Relaxed structures: Y2BiO2

Films of Y2BiO2 with (101) faces were cut to different thicknesses. Each has the bulk's composition, and bare surfaces. Indices refer to the conventional cell of the ordered crystal (I4/mmm). The in-plane lattice was held at the bulk's, and all atoms relaxed.

The (101) surface of Y2BiO2 (I4/mmm), 3.7 Å film, relaxed in PBEsol:
5
Lattice="7.2046 0 0 -1.0217 3.6983 0 0 0 15.4487" pbc="T T F"
O 3.945 3.08 6.701
Y 5.388 1.489 6.969
Bi 1.022 0.282 7.724
Y 2.838 2.774 8.48
O 4.281 1.183 8.748

The (101) surface of Y2BiO2 (I4/mmm), 7.4 Å film, relaxed in PBEsol:
10
Lattice="7.2046 0 0 -1.0217 3.6983 0 0 0 19.1362" pbc="T T F"
O 4.148 3.136 6.646
Y 5.593 1.545 6.758
Bi 1.228 0.339 7.929
O 4.752 1.313 8.655
Y 3.19 2.872 8.679
Y 6.058 1.673 10.457
O 4.496 3.232 10.481
Bi 1.837 0.508 11.207
Y 3.655 3 12.379
O 5.1 1.409 12.49

The (101) surface of Y2BiO2 (I4/mmm), 11.1 Å film, relaxed in PBEsol:
15
Lattice="7.2046 0 0 -1.0217 3.6983 0 0 0 22.8238" pbc="T T F"
O 4.481 3.228 6.55
Y 5.933 1.639 6.7
Bi 1.438 0.397 8.109
O 4.979 1.376 8.537
Y 3.459 2.946 8.574
Y 6.285 1.736 10.321
O 4.667 3.279 10.423
Bi 2.043 0.564 11.412
O 5.603 1.548 12.401
Y 3.984 3.091 12.503
Y -0.394 1.881 14.25
O 5.29 3.452 14.287
Bi 2.649 0.732 14.715
Y 4.337 3.188 16.124
O 5.789 1.599 16.273
